Tetragonal Sc4FeAl3 from first principles

The starting structure is a calculated one from the Alexandria database (agm005995407).

Method
Our DFT code relaxed the cell in PBEsol, with our DFT code's soft PAW datasets, plane waves to 420 eV, Gaussian smearing of 0.1 eV. That geometry also served for the hybrid HSE06 (our DFT code). A copy was also relaxed with the machine-learned potential SevenNet-0.

Computing times, on virtual CPUs of a shared AMD EPYC server
Method | k-points | One run
PBEsol (our DFT code) | 12×12×3 | 36 s on 1 CPU
r2SCAN (VASP) | 12×12×3 | not given
SCAN+rVV10 (VASP) | 12×12×3 | not given
HSE06 (our DFT code) | 11×11×3 | 55 s on 6 CPUs
SevenNet-0 | n/a | under 1 s on 1 CPU
One run is the wall time to compute the 8-atom cell from scratch, at fixed geometry with those k-points, plus any analysis of its bands, orbitals and charges, which differs between methods.

The properties listed below are for a state with no moment on Fe. HSE06 tends to make a metal's bands too wide and its moments too large, so a GGA is often nearer to measurement. The density of states is a broadened average over interpolated bands, and can be 20% or more from the value at the Fermi level itself.

Structure
Tetragonal, P4/mmm (No. 123), with a = 3.206 Å, c = 13.771 Å
Al 1d (1/2, 1/2, 1/2), 2h (1/2, 1/2, 0.2357)
Sc 2g (0, 0, 0.1044), 2g (0, 0, 0.3672)
Fe 1c (1/2, 1/2, 0)

Properties
Property | PBEsol | HSE06 | SevenNet-0
Formation energy (eV/atom) | −0.412 | n/a | −0.433
Volume per atom (Å³) | 17.70 | n/a | 18.60
Bulk modulus (GPa) | 92 | n/a | 84
Density of states at E_F (states/eV per atom) | 0.36 | 0.24 | n/a
Shear modulus (GPa) | 54 | n/a | 20
Debye temperature from elasticity (K) | 482 | n/a | 301
Highest phonon at Γ (cm⁻¹) | 329 | n/a | 258

It has no band gap in PBEsol, and the states at the Fermi level are mainly Sc d. It has none in HSE06 either.

Stability
At 0 K, PBEsol finds no imaginary vibration at the zone centre, though SevenNet-0 finds it unstable, with imaginary vibration in a supercell of 32 atoms (down to 40i cm⁻¹).